Cubic RbK2GdS3 from first principles

The starting structure is that of K3BiTe3 (P213), with Bi replaced by Gd, the K on one of its sites replaced by Rb, and Te replaced by S.

Method
VASP relaxed the atoms and the lattice in PBE+U, with PBE PAW potentials (S, K_sv, Rb_sv, Gd), a 520 eV cutoff, Gaussian smearing of 0.05 eV, U = 6 eV on Gd f and 3×3×3 k-points along the computed cell's own vectors. The spins are collinear and spin–orbit coupling is left out, so no moment has an orbital part. An atom's moment is the part within a sphere round it, so the atoms' moments needn't add up to the cell's. In a test, a search of spin orders like the one below ended with antiparallel spins for three in four known antiferromagnets, and with parallel ones for seven in eight ferromagnets.

Computing times, on virtual CPUs of a shared Intel Xeon server
Method | k-points | Work | Runs | Total CPU time
PBE+U (VASP) | 3×3×3 | 1 cell of 28 atoms, relaxed | 4 | 8.9 h
A total includes any relaxation, mostly from another method's geometry, and further runs for band edges, spin states, other properties or references, whose cells and meshes can differ.

A machine-learned potential finds that the relaxed structure, once disturbed, distorts and gains about 82 meV per atom or more. The PBE+U formation energy is against the pure elements, each relaxed by the same method. It includes the fitted corrections of Wang et al. (2021) that the Materials Project uses: −0.503 eV for each S. In a test on known compounds, such values lay typically 0.05 eV per atom from measured enthalpies, and over 0.18 in one case of ten. It doesn't show whether the crystal is stable against other compounds.

Results
Property | Method and value
Net spin moment of the 28-atom cell | PBE+U gives 28.00 μB
Formation energy | PBE+U gives −1.558 eV/atom
Volume | PBE+U gives 30.14 Å³ per atom

In PBE+U the state given has parallel spins, and a gap at the computed k-points. Its spins started with sizes of 7 μB on Gd. The crystal was first relaxed from a start with parallel spins, and two other patterns of signs were then tried at that geometry. The first state is the one given. The nearest other had antiparallel spins that cancel, and lay within 1 meV per atom of Gd of it, above or below. So small a difference leaves the true order open. The relaxation kept the symmetry of the atoms and their starting spins. Any distortions of under 0.02 Å were then averaged out.

Structure
The crystal is cubic (P213). Its 28-atom cell in extended XYZ format, in Å:
28
Lattice="9.4504 0 0 0 9.4504 0 0 0 9.4504" pbc="T T T"
S 7.448 1.229 0.016
S 6.727 8.221 4.741
S 2.723 3.496 9.435
S 1.229 0.016 7.448
S 2.002 5.954 4.71
S 4.71 2.002 5.954
S 5.954 4.71 2.002
S 8.221 4.741 6.727
S 9.435 2.723 3.496
S 3.496 9.435 2.723
S 0.016 7.448 1.229
S 4.741 6.727 8.221
K 3.065 3.065 3.065
K 1.661 6.386 7.79
K 7.79 1.661 6.386
K 6.386 7.79 1.661
K 7.682 7.682 7.682
K 6.493 1.768 2.957
K 2.957 6.493 1.768
K 1.768 2.957 6.493
Rb 5.22 5.22 5.22
Rb 8.955 4.23 0.495
Rb 0.495 8.955 4.23
Rb 4.23 0.495 8.955
Gd 8.999 5.177 4.273
Gd 4.273 8.999 5.177
Gd 0.452 0.452 0.452
Gd 5.177 4.273 8.999

Spin moments in μB, in the same order of atoms:
PBE+U: −0.03 −0.03 −0.03 −0.03 −0.03 −0.03 −0.03 −0.03 −0.03 −0.03 −0.03 −0.03 0.00 0.00 0.00 0.00 0.00 0.00 0.00 0.00 0.00 0.00 0.00 0.00 6.88 6.88 6.88 6.88